Relaxed structures: HfTi2VSe8

In a sheet of HfTi2VSe8, one Se atom in 16 (next to 1 Hf and 2 Ti) was replaced by P, Cl or I. All runs used one cell of 24 atoms, in which the atoms and the in-plane lattice relaxed.

A sheet of HfTi2VSe8, spin-polarized, relaxed in r2SCAN:
24
Lattice="-6.1973 7.1628 0 -6.1973 -7.1628 0 0 0 16.145" pbc="T T F"
Se -5.14 -5.297 6.532
Se -5.14 -1.866 6.532
Se -8.333 0 6.522
Se -2.136 0 6.522
Se -5.14 1.866 6.532
Se -5.14 5.297 6.532
Se -8.239 -3.581 6.562
Se -8.239 3.581 6.562
V -6.197 -3.581 8.072
Ti -9.296 -1.828 8.072
Ti -3.099 -1.828 8.072
Hf -6.197 0 8.072
Hf 0 0 8.072
Ti -9.296 1.828 8.072
Ti -3.099 1.828 8.072
V -6.197 3.581 8.072
Se -7.255 -5.297 9.613
Se -4.156 -3.581 9.583
Se -7.255 -1.866 9.613
Se -10.259 0 9.623
Se -4.061 0 9.623
Se -7.255 1.866 9.613
Se -4.156 3.581 9.583
Se -7.255 5.297 9.613

A sheet of HfTi2VSe8, spin-polarized, relaxed in PBEsol:
24
Lattice="-6.0292 6.988 0 -6.0292 -6.988 0 0 0 16.145" pbc="T T F"
Se -5.008 -5.154 6.503
Se -8.007 -3.494 6.537
Se -5.008 -1.834 6.503
Se -8.113 0 6.492
Se -2.084 0 6.492
Se -5.008 1.834 6.503
Se -8.007 3.494 6.537
Se -5.008 5.154 6.503
V -6.029 -3.494 8.072
Ti -9.044 -1.786 8.072
Ti -3.015 -1.786 8.072
Hf -6.029 0 8.072
Hf 0 0 8.072
Ti -9.044 1.786 8.072
Ti -3.015 1.786 8.072
V -6.029 3.494 8.072
Se -7.051 -5.154 9.642
Se -4.052 -3.494 9.608
Se -7.051 -1.834 9.642
Se -7.051 1.834 9.642
Se -4.052 3.494 9.608
Se -7.051 5.154 9.642
Se -9.974 0 9.653
Se -3.945 0 9.653

P substituting for Se (next to 1 Hf and 2 Ti) in a sheet of HfTi2VSe8, 1 in 16, spin-polarized, relaxed in r2SCAN:
24
Lattice="-6.1657 7.1425 0 -6.1657 -7.1425 0 0 0 16.145" pbc="T T F"
Se -5.118 -5.283 6.512
Se -5.128 -1.863 6.525
Se -2.146 0 6.514
Se -5.128 1.863 6.525
Se -5.118 5.283 6.512
Se -8.191 -3.565 6.561
P -8.294 0 6.636
Se -8.191 3.565 6.561
Ti -9.209 -1.731 8.025
Hf -0.008 0 8.045
Ti -9.209 1.731 8.025
V -6.15 -3.575 8.087
Ti -3.097 -1.845 8.069
Hf -6.192 0 8.076
Ti -3.097 1.845 8.069
V -6.15 3.575 8.087
Se -7.221 -5.289 9.61
Se -4.125 -3.591 9.579
Se -7.205 -1.876 9.632
Se -10.236 0 9.64
Se -4.046 0 9.629
Se -7.205 1.876 9.632
Se -4.125 3.591 9.579
Se -7.221 5.289 9.61

P substituting for Se (next to 1 Hf and 2 Ti) in a sheet of HfTi2VSe8, 1 in 16, spin-polarized, relaxed in PBEsol:
24
Lattice="-6.0077 6.9701 0 -6.0077 -6.9701 0 0 0 16.145" pbc="T T F"
Se -4.991 -5.147 6.487
Se -7.968 -3.474 6.538
Se -5.003 -1.833 6.499
Se -2.095 0 6.486
Se -5.003 1.833 6.499
Se -7.968 3.474 6.538
Se -4.991 5.147 6.487
P -8.089 0 6.611
Ti -8.976 -1.702 8.036
Ti -8.976 1.702 8.036
V -5.991 -3.496 8.076
Ti -3.017 -1.799 8.065
Hf -6.03 0 8.075
Hf -0.008 0 8.054
Ti -3.017 1.799 8.065
V -5.991 3.496 8.076
Se -7.032 -5.143 9.635
Se -4.032 -3.511 9.599
Se -4.032 3.511 9.599
Se -7.032 5.143 9.635
Se -7.015 -1.846 9.657
Se -9.966 0 9.674
Se -3.937 0 9.655
Se -7.015 1.846 9.657

Cl substituting for Se (next to 1 Hf and 2 Ti) in a sheet of HfTi2VSe8, 1 in 16, spin-polarized, relaxed in r2SCAN:
24
Lattice="-6.2204 7.2253 0 -6.2204 -7.2253 0 0 0 16.145" pbc="T T F"
Se -5.143 -5.339 6.546
Se -8.33 -3.599 6.543
Se -5.182 -1.864 6.523
Se -2.107 0 6.493
Se -5.182 1.864 6.523
Se -8.33 3.599 6.543
Se -5.143 5.339 6.546
Cl -8.337 0 6.684
Ti -3.057 -1.811 8.023
Ti -3.057 1.811 8.023
V -6.267 -3.599 8.058
Hf -12.384 0 8.072
Hf -6.165 0 8.056
V -6.267 3.599 8.058
Ti -9.4 -1.999 8.159
Ti -9.4 1.999 8.159
Se -7.282 -5.369 9.591
Se -4.157 -3.556 9.599
Se -7.276 -1.868 9.588
Se -10.26 0 9.59
Se -4.069 0 9.585
Se -7.276 1.868 9.588
Se -4.157 3.556 9.599
Se -7.282 5.369 9.591

Cl substituting for Se (next to 1 Hf and 2 Ti) in a sheet of HfTi2VSe8, 1 in 16, spin-polarized, relaxed in PBEsol:
24
Lattice="-6.0255 7.0161 0 -6.0255 -7.0161 0 0 0 16.145" pbc="T T F"
Se -4.988 -5.155 6.501
Se -8.024 -3.504 6.512
Se -5.009 -1.812 6.485
Se -2.053 0 6.467
Se -5.009 1.812 6.485
Se -8.024 3.504 6.512
Se -4.988 5.155 6.501
Cl -8.098 0 6.672
V -6.073 -3.432 8.055
Ti -9.109 -1.91 8.111
Ti -2.965 -1.767 8.055
Hf -12.015 0 8.061
Hf -5.975 0 8.081
Ti -2.965 1.767 8.055
Ti -9.109 1.91 8.111
V -6.073 3.432 8.055
Se -7.038 -5.179 9.622
Se -4.06 -3.468 9.614
Se -7.052 -1.824 9.641
Se -9.936 0 9.622
Se -3.926 0 9.645
Se -7.052 1.824 9.641
Se -4.06 3.468 9.614
Se -7.038 5.179 9.622

I substituting for Se (next to 1 Hf and 2 Ti) in a sheet of HfTi2VSe8, 1 in 16, spin-polarized, relaxed in r2SCAN:
24
Lattice="-6.2742 7.2688 0 -6.2742 -7.2688 0 0 0 16.145" pbc="T T F"
I -8.413 0 6.22
Se -2.135 0 6.547
Se -5.234 -5.359 6.56
Se -8.399 -3.669 6.571
Se -5.188 -1.886 6.574
Se -5.188 1.886 6.574
Se -8.399 3.669 6.571
Se -5.234 5.359 6.56
V -6.315 -3.626 8.084
Ti -9.507 -2.037 8.139
Ti -3.078 -1.823 8.08
Hf -12.507 0 8.094
Hf -6.161 0 8.104
Ti -3.078 1.823 8.08
Ti -9.507 2.037 8.139
V -6.315 3.626 8.084
Se -10.326 0 9.534
Se -7.324 -5.397 9.622
Se -4.197 -3.577 9.618
Se -7.372 -1.856 9.551
Se -4.084 0 9.638
Se -7.372 1.856 9.551
Se -4.197 3.577 9.618
Se -7.324 5.397 9.622

I substituting for Se (next to 1 Hf and 2 Ti) in a sheet of HfTi2VSe8, 1 in 16, spin-polarized, relaxed in PBEsol:
24
Lattice="-6.0705 7.0649 0 -6.0705 -7.0649 0 0 0 16.145" pbc="T T F"
I -8.155 0 6.22
Se -5.064 -5.185 6.518
Se -8.078 -3.574 6.54
Se -5.019 -1.843 6.536
Se -2.076 0 6.514
Se -5.019 1.843 6.536
Se -8.078 3.574 6.54
Se -5.064 5.185 6.518
V -6.11 -3.488 8.078
Ti -9.19 -1.956 8.107
Ti -2.989 -1.774 8.101
Hf -12.11 0 8.086
Hf -5.984 0 8.116
Ti -2.989 1.774 8.101
Ti -9.19 1.956 8.107
V -6.11 3.488 8.078
Se -4.096 -3.488 9.633
Se -7.13 -1.824 9.611
Se -9.985 0 9.574
Se -7.13 1.824 9.611
Se -4.096 3.488 9.633
Se -7.078 -5.217 9.65
Se -3.944 0 9.683
Se -7.078 5.217 9.65
